Crystal record: Ru2VO6 (P-421m)

This crystal was modelled from Ta2VO6 (P42/mnm) by replacing Ta by Ru, then rearranging the V and Ru atoms into a pattern of space group P-421m.

Method
Our DFT code relaxed the cell in r2SCAN, with our DFT code's soft PAW datasets, plane waves to 500 eV, Gaussian smearing of 0.1 eV. That geometry also served for the hybrid HSE06 (our DFT code). A copy was also relaxed with PBEsol (our DFT code).

Computing times, on virtual CPUs of a shared AMD EPYC server
Method | k-points | One run
r2SCAN (our DFT code) | 7×7×4 | 72 s on 1 CPU
r2SCAN (VASP) | 7×7×4 | not given
PBEsol (our DFT code) | 7×7×4 | 44 s on 1 CPU
rMS-RPBEl (VASP) | 7×7×4 | not given
r2SCAN (our DFT code, second run) | 7×7×4 | 47 s on 1 CPU
HSEsol (our DFT code) | 7×7×4 | 2.2 min on 8 CPUs
HSE06 (our DFT code) | 7×7×4 | 1.7 min on 8 CPUs
One run is the wall time to compute the 18-atom cell from scratch, at fixed geometry with those k-points, plus any analysis of its bands, orbitals and charges, which differs between methods.

HSE06 tends to make a metal's bands too wide and its moments too large, so a GGA is often nearer to measurement. The density of states is a broadened average over interpolated bands, and can be 20% or more from the value at the Fermi level itself.

Properties
Formation energy (eV/atom): r2SCAN gives −1.663, PBEsol gives −1.573
Volume per atom (Å³): r2SCAN gives 10.12, PBEsol gives 10.01
Bulk modulus (GPa): PBEsol gives 277
Density of states within 0.4 eV of E_F (states/eV per atom): r2SCAN gives 0.48, HSE06 gives 0.28, PBEsol gives 0.50

It has no band gap in r2SCAN, and the states at the Fermi level are mainly Ru d and O p. It has none in HSEsol or HSE06 either. PBEsol+DMFT in the program w2dynamics has no result, as it moved more charge than its fixed density allows.

Stability
At 0 K, PBEsol finds no imaginary vibration at the zone centre.

Structure
The crystal is tetragonal (P-421m). Its primitive cell in extended XYZ format, in Å:
18
Lattice="4.5764 0 0 0 4.5764 0 0 0 8.7011" pbc="T T T"
O 1.29 1.29 8.622
O 3.25 3.25 8.622
O 0.879 3.661 4.387
O 3.661 0.879 4.387
O 1.373 1.373 2.864
O 3.165 3.165 5.933
O 0.962 3.579 7.33
O 3.664 0.876 1.318
O 3.168 3.168 2.864
O 1.376 1.376 5.933
O 3.579 0.962 7.33
O 0.876 3.664 1.318
V 4.558 4.558 8.557
V 2.27 2.27 7.395
Ru 2.27 2.27 4.405
Ru 4.558 4.558 2.846
Ru 4.558 4.558 5.908
Ru 2.27 2.27 1.343